Orthorhombic EuRh6Pb6 from first principles

The starting structure is that of DyFe6Sn6 (Cmcm), with Dy replaced by Eu, Sn replaced by Pb, and Fe replaced by Rh.

Method
VASP relaxed the atoms and the lattice in PBE+U, with PBE PAW potentials (Rh_pv, Eu, Pb_d), a 520 eV cutoff, Gaussian smearing of 0.1 eV, U = 6 eV on Eu f and 3×3×5 k-points along the computed cell's own vectors. The spins are collinear and spin–orbit coupling is left out, so no moment has an orbital part. An atom's moment is the part within a sphere round it, so the atoms' moments needn't add up to the cell's. In a test, a search of spin orders like the one below ended with antiparallel spins for three in four known antiferromagnets, and with parallel ones for seven in eight ferromagnets.

Computing times, on virtual CPUs of a shared server
Method | k-points | Work | Runs | Total CPU time
PBE+U (VASP) | 3×3×5 | 1 cell of 26 atoms, relaxed | 3 | 24 h
A total includes any relaxation, mostly from another method's geometry, and further runs for band edges, spin states, other properties or references, whose cells and meshes can differ.

The PBE+U formation energy is against the pure elements, each relaxed by the same method, and has no fitted corrections. In a test on known compounds, such values lay typically 0.05 eV per atom from measured enthalpies, and over 0.18 in one case of ten. It doesn't show whether the crystal is stable against other compounds.

Structure
The crystal is orthorhombic, Cmcm (No. 63), with a = 9.156 Å, b = 20.095 Å, c = 5.811 Å. These and the sites are of the conventional cell, and the computed one has 26 atoms.

Element | Site | Position | Spin moment in PBE+U (μB)
Rh | 8d | 1/4, 1/4, 0 | −0.01
Rh | 8e | 0.2481, 0, 0 | −0.01
Rh | 8g | 0.2482, 0.1249, 1/4 | −0.01
Eu | 4c | 0, 0.1267, 3/4 | 6.73
Pb | 8g | 0.1642, 0.3756, 1/4 | 0.00
Pb | 4c | 0, 0.0419, 1/4 | 0.00
Pb | 4c | 0, 0.5410, 1/4 | 0.00
Pb | 4c | 0, 0.2102, 1/4 | 0.00
Pb | 4c | 0, 0.7061, 1/4 | 0.00

Results
Property | Method and value
Net spin moment of the 26-atom cell | PBE+U gives 14.12 μB
Formation energy | PBE+U gives −0.138 eV/atom
Volume | PBE+U gives 20.56 Å³ per atom

In PBE+U the state given has parallel spins, and no gap or one of under 0.1 eV. Its spins started with sizes of 7 μB on Eu. The crystal was first relaxed from a start with parallel spins, and one other pattern of signs was then tried at that geometry. The first state is the one given. The other had antiparallel spins that cancel, and lay within 1 meV per atom of Eu of it, above or below. So small a difference leaves the true order open. The relaxation kept the symmetry of the atoms and their starting spins. Any distortions of under 0.02 Å were then averaged out.